Crystal record: TaPd2 (Cmcm)

TaPd2 was built from TaPt2 (Cmcm) by replacing Pt by Pd.

The DFT code relaxed the cell in PBEsol, with the DFT code's soft PAW datasets, plane waves to 420 eV, Gaussian smearing of 0.1 eV.

Computing times, on virtual CPUs of a shared AMD EPYC server
Method | k-points | One run
PBEsol | 9×9×8 | 58 s on 1 CPU
r2SCAN | 9×9×8 | 43 s on 1 CPU
HSE06 | 7×7×7 | 74 s on 4 CPUs
PBEsol+DMFT (w2dynamics) | 8×10×10 | not given
One run is the wall time to compute the 6-atom cell from scratch, at fixed geometry with those k-points, plus any analysis of its bands, orbitals and charges, which differs between methods. DMFT's k-points and times are for primitive cells, which can have fewer atoms, and one run covers its bands and all the iterations of its loop.

The density of states is a broadened average over interpolated bands, and can be 20% or more from the value at the Fermi level itself.

Property | PBEsol
Formation energy (eV/atom) | −0.466
Volume per atom (Å³) | 15.51
Bulk modulus (GPa) | 225
Density of states within 0.4 eV of E_F (states/eV per atom) | 0.57
Shear modulus (GPa) | 59
Debye temperature from elasticity (K) | 277

It has no band gap in PBEsol, and the states at the Fermi level are mainly Ta d and Pd d. The force field EAM has no result, as it relaxes the parent to another structure. Dynamical mean-field theory (PBEsol+DMFT in w2dynamics; U = 5.1 eV and J = 0.7 eV on Pd d) describes the paramagnet at 600 K. Such results depend on U and J. The paramagnet is a Fermi liquid. It has a mass enhancement of 1.0 and no large unscreened d moment.

At 0 K, PBEsol finds no imaginary vibration at the zone centre. r2SCAN in a DFT program and the hybrid HSE06 in a DFT program relax the crystal into a higher symmetry, or very nearly so.

The crystal is orthorhombic (Cmcm). Its primitive cell in fractional coordinates:
a, b, c = 4.802, 4.802, 4.706 Å; α, β, γ = 90°, 90°, 59.01°
Ta 0.7355 0.2645 0.25
Ta 0.2645 0.7355 0.75
Pd 0.3897 0.937 0.25
Pd 0.6103 0.063 0.75
Pd 0.937 0.3897 0.75
Pd 0.063 0.6103 0.25